La2S2HF (P-6m2)

La2S2HF was built from La2Se2HF (P-6m2) by replacing Se by S.

Our DFT code relaxed the cell in r2SCAN, with our DFT code's soft PAW datasets, plane waves to 500 eV, Gaussian smearing of 0.02 eV. That geometry also served for the hybrid HSE06 (VASP) and RPA@r2SCAN (VASP). A copy was also relaxed with PBEsol (our DFT code).

Computing times, on virtual CPUs of a shared AMD EPYC server
Method | k-points | One run
r2SCAN (our DFT code) | 8×8×4 | 22 s on 1 CPU
PBEsol (our DFT code) | 8×8×4 | 16 s on 1 CPU
SCAN (VASP) | 8×8×4 | not given
DD-RSH-CAM (VASP) | 4×4×2 | not given
HSE06 (VASP) | 4×4×2 | not given
RPA@r2SCAN (VASP) | n/a | not given
One run is the wall time to compute the 6-atom cell from scratch, at fixed geometry with those k-points, plus any analysis of its bands, orbitals and charges, which differs between methods. One run of DD-RSH-CAM (VASP) leaves out the run for its permittivity. The RPA's time for a cell covers about twenty starts of its program, on the primitive cell and several k-meshes, which count as one run.

The formation energy's elemental references include the S8 molecule. The RPA's numerical error is about 5 meV per atom in a crystal with a clear gap and 15 in one without, or at times three times that, so it doesn't resolve smaller differences.

Hexagonal, P-6m2 (No. 187), with a = 4.127 Å, c = 7.711 Å
H 1b (0, 0, 1/2)
F 1c (1/3, 2/3, 0)
S 2i (2/3, 1/3, 0.255)
La 1a (0, 0, 0), 1d (1/3, 2/3, 1/2)

Property | Method and value
Band gap (eV) | r2SCAN gives 2.40, HSE06 gives 2.91, PBEsol gives 1.79
Formation energy (eV/atom) | r2SCAN gives −2.650, PBEsol gives −2.397, RPA@r2SCAN gives −2.577
Volume per atom (Å³) | r2SCAN gives 18.96, PBEsol gives 18.18
Mean static permittivity | r2SCAN gives 17.1, PBEsol gives 17.2
Bulk modulus (GPa) | PBEsol gives 91
Harmonic-mean electron mass (m_e) | r2SCAN gives 0.480, PBEsol gives 0.429
Harmonic-mean hole mass (m_e) | r2SCAN gives 1.04, PBEsol gives 1.04
Mean electronic permittivity | r2SCAN gives 5.90, PBEsol gives 6.75

In r2SCAN the gap is indirect; the valence edge is mainly S p and H s; the conduction edge is mainly La d.

At 0 K, r2SCAN finds no imaginary vibration at the zone centre.